Crystal record: Ta4VFe5 (P4/mmm)

This crystal was modelled from Ta4VMn5 (P4/mmm) by replacing Mn by Fe.

Method
The geometry is from r2SCAN (our DFT code, 500 eV cutoff) under symmetry constraints. Single-point runs followed with optB86b-vdW (VASP). Values from PBEsol (our DFT code) and the machine-learned potential MACE-MPA-0 follow a separate relaxation.

Computing times, on virtual CPUs of a shared AMD EPYC server
Method | k-points | One run
r2SCAN (our DFT code) | 10×10×2 | 2.2 min on 1 CPU
r2SCAN (VASP) | 10×10×2 | not given
PBEsol (our DFT code) | 10×10×2 | 74 s on 1 CPU
optB86b-vdW (VASP) | 10×10×2 | not given
r2SCAN+rVV10 (our DFT code) | 10×10×2 | 82 s on 1 CPU
MACE-MPA-0 | n/a | under 1 s on 1 CPU
One run is the wall time to compute the 10-atom cell from scratch, at fixed geometry with those k-points, plus any analysis of its bands, orbitals and charges, which differs between methods.

r2SCAN tends to overstate a metal's moments. The density of states is a broadened average over interpolated bands, and can be 20% or more from the value at the Fermi level itself. The spins were started parallel, and another order may lie lower.

Structure
data_Ta4VFe5
_symmetry_space_group_name_H-M 'P4/mmm'
_symmetry_Int_Tables_number 123
_cell_length_a 3.037
_cell_length_b 3.037
_cell_length_c 15.24
_cell_angle_alpha 90
_cell_angle_beta 90
_cell_angle_gamma 90
loop_
_atom_site_label
_atom_site_fract_x
_atom_site_fract_y
_atom_site_fract_z
V1 0 0 0
Fe1 0.5 0.5 0.5
Fe2 0.5 0.5 0.0921
Fe3 0.5 0.5 0.2977
Ta1 0 0 0.1967
Ta2 0 0 0.3988

Stability
At 0 K, PBEsol finds no imaginary vibration at the zone centre.

Properties
Property | Method and value
Formation energy (eV/atom) | PBEsol gives −0.160, MACE-MPA-0 gives −0.137
Spin moment per atom (μB) | PBEsol gives 0.44, optB86b-vdW gives 0.45
Volume per atom (Å³) | PBEsol gives 13.41, MACE-MPA-0 gives 13.82
Bulk modulus (GPa) | PBEsol gives 238, MACE-MPA-0 gives 193
Density of states at E_F (states/eV per atom) | PBEsol gives 0.88, optB86b-vdW gives 0.89
Shear modulus (GPa) | PBEsol gives 71, MACE-MPA-0 gives 62

The hybrid HSE06 in our DFT code has no result, as its electronic state failed the program's own checks.